Y3Sc2AlN6 (P4/mmm)

This crystal was derived from Y3Sc2InN6 (P4/mmm; itself made from ScN by substitution) by replacing In by Al.

Method
The geometry is from HSE06 (our DFT code, 420 eV cutoff) under symmetry constraints. Values from r2SCAN (our DFT code) and r2SCAN+SOC (our DFT code) follow a separate relaxation.

Computing times, on virtual CPUs of a shared AMD EPYC server
Method | k-points | One run
HSE06 (our DFT code) | 7×7×2 | 48 s on 2 CPUs
r2SCAN (our DFT code) | 7×7×2 | 23 s on 1 CPU
r2SCAN+SOC (our DFT code) | 7×7×2 | 86 s on 1 CPU
HLE17 (VASP) | 7×7×2 | not given
HSE12 (our DFT code) | 5×5×2 | 59 s on 1 CPU
One run is the wall time to compute the 12-atom cell from scratch, at fixed geometry with those k-points, plus any analysis of its bands, orbitals and charges, which differs between methods. Semilocal runs correct the energies, forces and stresses of HSE12 (our DFT code) for a coarse k-mesh, and a single run's time leaves them out.

A machine-learned potential finds that this structure, once disturbed, distorts and gains at least 44 meV per atom.

Structure
The crystal is tetragonal (P4/mmm). Its primitive cell in extended XYZ format, in Å:
12
Lattice="3.3097 0 0 0 3.3097 0 0 0 13.8947" pbc="T T T"
N 0 0 11.723
N 1.655 1.655 0
N 0 0 2.172
N 1.655 1.655 4.596
N 0 0 6.947
N 1.655 1.655 9.299
Sc 0 0 9.304
Sc 0 0 4.591
Y 1.655 1.655 11.682
Y 1.655 1.655 2.213
Y 1.655 1.655 6.947
Al 0 0 0

Properties
Property | HSE06 | r2SCAN | r2SCAN+SOC
Band gap (eV) | 1.03 | 0.40 | 0.39
Formation energy (eV/atom) | −1.611 | −1.729 | −1.729
Volume per atom (Å³) | 12.68 | 12.79 | 12.79
Harmonic-mean electron mass (m_e) | n/a | 0.251 | n/a
Harmonic-mean hole mass (m_e) | n/a | 0.39 | n/a

All-electron LDA (VWN) in the program FLEUR disagrees on the band gap, giving 0.00 eV. Local-orbital LDA in the program CP2K disagrees on the band gap, giving 0.00 eV.

Stability
At 0 K, PBEsol in our DFT code finds it unstable, with imaginary vibration at the zone centre (down to 285i cm⁻¹).